Relaxed structures: SrIn2P2

Films of SrIn2P2 with (11-20) faces were cut to different thicknesses. Each has the bulk's composition, and bare surfaces. Indices refer to the conventional cell of the ordered crystal (R-3m). The in-plane lattice was held at the bulk's, and all atoms relaxed.

The (11-20) surface of SrIn2P2 (R-3m), 4.1 Å film, relaxed in r2SCAN:
10
Lattice="9.268 0.0076 0 -1.8455 6.91 0 0 0 15.0473" pbc="T T F"
P 1.465 1.664 6.502
Sr -0.923 3.455 6.538
P 5.957 5.253 6.502
In 6.014 0.007 7.021
In 1.409 6.911 7.021
In 2.332 3.456 8.026
In 5.091 3.462 8.026
Sr 0 0 8.51
P 6.88 1.798 8.545
P 0.542 5.119 8.545

The (11-20) surface of SrIn2P2 (R-3m), 4.1 Å film, relaxed in PBEsol:
10
Lattice="9.157 -0.0035 0 -1.8316 6.8579 0 0 0 15.0473" pbc="T T F"
P 1.419 1.633 6.484
Sr -0.916 3.429 6.549
P 5.906 5.221 6.484
In 5.949 0.002 7.048
In 1.376 6.852 7.048
In 2.292 3.423 8
In 5.033 3.431 8
Sr 0 0 8.498
P 6.822 1.792 8.563
P 0.504 5.062 8.563

The (11-20) surface of SrIn2P2 (R-3m), 4.1 Å film, relaxed in r2SCAN+D3(BJ)-ATM:
10
Lattice="9.2251 0.0064 0 -1.8378 6.8813 0 0 0 15.0473" pbc="T T F"
P 1.453 1.652 6.492
Sr -0.919 3.441 6.53
P 5.934 5.235 6.492
In 5.988 0.012 7.021
In 1.4 6.876 7.021
In 2.318 3.435 8.026
In 5.069 3.453 8.026
Sr 0 0 8.517
P 6.853 1.795 8.555
P 0.535 5.093 8.555

The (11-20) surface of SrIn2P2 (R-3m), 6.1 Å film, relaxed in r2SCAN:
15
Lattice="9.268 0.0076 0 -1.8455 6.91 0 0 0 17.0946" pbc="T T F"
P 1.48 1.798 6.407
P 5.942 5.12 6.407
Sr -0.923 3.455 6.502
In 3.241 0.149 6.712
In 4.182 6.768 6.712
Sr 0 0 8.547
P 6.702 1.731 8.547
In 2.364 3.079 8.547
In 5.059 3.838 8.547
P 0.72 5.187 8.547
In 3.241 0.149 10.383
In 4.182 6.768 10.383
Sr -0.923 3.455 10.593
P 1.48 1.798 10.688
P 5.942 5.12 10.688

The (11-20) surface of SrIn2P2 (R-3m), 6.1 Å film, relaxed in PBEsol:
15
Lattice="9.157 -0.0035 0 -1.8316 6.8579 0 0 0 17.0946" pbc="T T F"
P 1.442 1.777 6.41
P 5.883 5.077 6.41
Sr -0.916 3.429 6.527
In 3.194 0.125 6.726
In 4.132 6.729 6.726
Sr 0 0 8.547
P 6.627 1.729 8.547
In 2.327 3.027 8.547
In 4.998 3.828 8.547
P 0.698 5.126 8.547
In 3.194 0.125 10.368
In 4.132 6.729 10.368
Sr -0.916 3.429 10.568
P 1.442 1.777 10.684
P 5.883 5.077 10.684

The (11-20) surface of SrIn2P2 (R-3m), 6.1 Å film, relaxed in r2SCAN+D3(BJ)-ATM:
15
Lattice="9.2251 0.0064 0 -1.8378 6.8813 0 0 0 17.0946" pbc="T T F"
P 1.472 1.79 6.405
P 5.916 5.097 6.405
Sr -0.919 3.441 6.5
In 3.225 0.143 6.713
In 4.162 6.745 6.713
Sr 0 0 8.547
P 6.673 1.725 8.547
In 2.352 3.063 8.547
In 5.035 3.825 8.547
P 0.714 5.163 8.547
In 3.225 0.143 10.382
In 4.162 6.745 10.382
Sr -0.919 3.441 10.594
P 1.472 1.79 10.689
P 5.916 5.097 10.689

The (11-20) surface of SrIn2P2 (R-3m), 8.2 Å film, relaxed in r2SCAN:
20
Lattice="9.268 0.0076 0 -1.8455 6.91 0 0 0 19.1419" pbc="T T F"
P 1.504 1.753 6.432
P 5.919 5.164 6.432
Sr -0.923 3.455 6.495
In 3.254 0.088 6.877
In 4.168 6.83 6.877
Sr 0 0 8.442
P 6.792 1.795 8.497
In 2.347 3.126 8.455
In 5.075 3.792 8.455
P 0.631 5.122 8.497
P 1.554 1.667 10.645
P 5.869 5.25 10.645
In 5.998 0.337 10.687
Sr -0.923 3.455 10.7
In 1.425 6.581 10.687
In 5.091 3.375 12.265
In 2.332 3.543 12.265
Sr 0 0 12.647
P 6.841 1.709 12.71
P 0.581 5.208 12.71

The (11-20) surface of SrIn2P2 (R-3m), 8.2 Å film, relaxed in PBEsol:
20
Lattice="9.157 -0.0035 0 -1.8316 6.8579 0 0 0 19.1419" pbc="T T F"
P 1.466 1.739 6.441
P 5.859 5.115 6.441
Sr -0.916 3.429 6.535
In 3.21 0.086 6.916
In 4.115 6.768 6.916
Sr 0 0 8.447
P 6.727 1.786 8.515
In 2.309 3.088 8.468
In 5.016 3.766 8.468
P 0.599 5.069 8.515
P 1.515 1.64 10.627
P 5.811 5.215 10.627
In 5.932 0.337 10.674
Sr -0.916 3.429 10.695
In 1.393 6.517 10.674
In 5.031 3.339 12.226
In 2.295 3.515 12.226
Sr 0 0 12.606
P 6.775 1.686 12.701
P 0.551 5.168 12.701

The (11-20) surface of SrIn2P2 (R-3m), 8.2 Å film, relaxed in r2SCAN+D3(BJ)-ATM:
20
Lattice="9.2251 0.0064 0 -1.8378 6.8813 0 0 0 19.1419" pbc="T T F"
P 1.495 1.747 6.432
P 5.892 5.141 6.432
Sr -0.919 3.441 6.496
In 3.239 0.085 6.884
In 4.149 6.802 6.884
Sr 0 0 8.445
P 6.764 1.79 8.503
In 2.336 3.109 8.459
In 5.052 3.779 8.459
P 0.623 5.097 8.503
P 1.542 1.657 10.638
P 5.845 5.231 10.638
In 5.97 0.338 10.682
Sr -0.919 3.441 10.697
In 1.417 6.549 10.682
In 5.067 3.362 12.257
In 2.32 3.526 12.257
Sr 0 0 12.646
P 6.811 1.7 12.71
P 0.576 5.188 12.71
